Computed properties of Al5NAs2Sb2 (Cm)

This crystal was derived from In5NP2Sb2 (R3m; itself made from InP by substitution) by replacing P by As, then replacing In by Al.

Method
r2SCAN: meta-GGA DFT (VASP), gave the structure
PBEsol: plane-wave DFT (VASP), relaxed for itself
SevenNet-l3i5: machine-learned potential, relaxed for itself

Computing times, on virtual CPUs of a shared Intel Xeon server
Method | k-points | One run
r2SCAN (VASP) | 10×10×2 | 5 min on 2 CPUs
PBEsol (VASP) | 10×10×2 | 4.3 min on 1 CPU
r2SCAN-L (VASP) | 10×10×2 | 7.3 min on 1 CPU
HSE06 (VASP) | 10×10×2 | 11 min on 16 CPUs
SevenNet-l3i5 | n/a | under 1 s on 1 CPU
One run is the wall time to compute the 10-atom cell from scratch, at fixed geometry with those k-points, plus any analysis of its bands, orbitals and charges, which differs between methods. HSE06 (VASP) takes its exact exchange from every second k-point along each axis.

A machine-learned potential finds that this structure, once disturbed, distorts and gains at least 134 meV per atom. The density of states is a broadened average over interpolated bands, and can be 20% or more from the value at the Fermi level itself.

Structure
The crystal is monoclinic (Cm). Its primitive cell in POSCAR format:
Al5NAs2Sb2
1.0
1.9493 -3.4905 -0.0053
3.9975 0.0571 -0.0053
-2.0042 1.1571 16.3872
N As Al Sb
1 2 5 2
Direct
0.6679 0.6679 0.9446
0.0358 0.0358 0.123
0.262 0.262 0.7783
0.9522 0.9522 0.9748
0.3888 0.3888 0.1716
0.8049 0.8049 0.4008
0.2205 0.2205 0.6299
0.6162 0.6162 0.8314
0.4436 0.4436 0.3339
0.8581 0.8581 0.5618

Properties
Property | Method and value
Formation energy (eV/atom) | r2SCAN gives −0.308, PBEsol gives −0.172, SevenNet-l3i5 gives −0.231
Volume per atom (Å³) | r2SCAN gives 23.04, PBEsol gives 22.81, SevenNet-l3i5 gives 23.51
Density of states at E_F (states/eV per atom) | r2SCAN gives 0.06, PBEsol gives 0.09

It has no band gap in r2SCAN. It has none in HSE06 either.

Stability
At 0 K, SevenNet-l3i5 finds it unstable, with imaginary vibration at the zone centre (down to 150i cm⁻¹).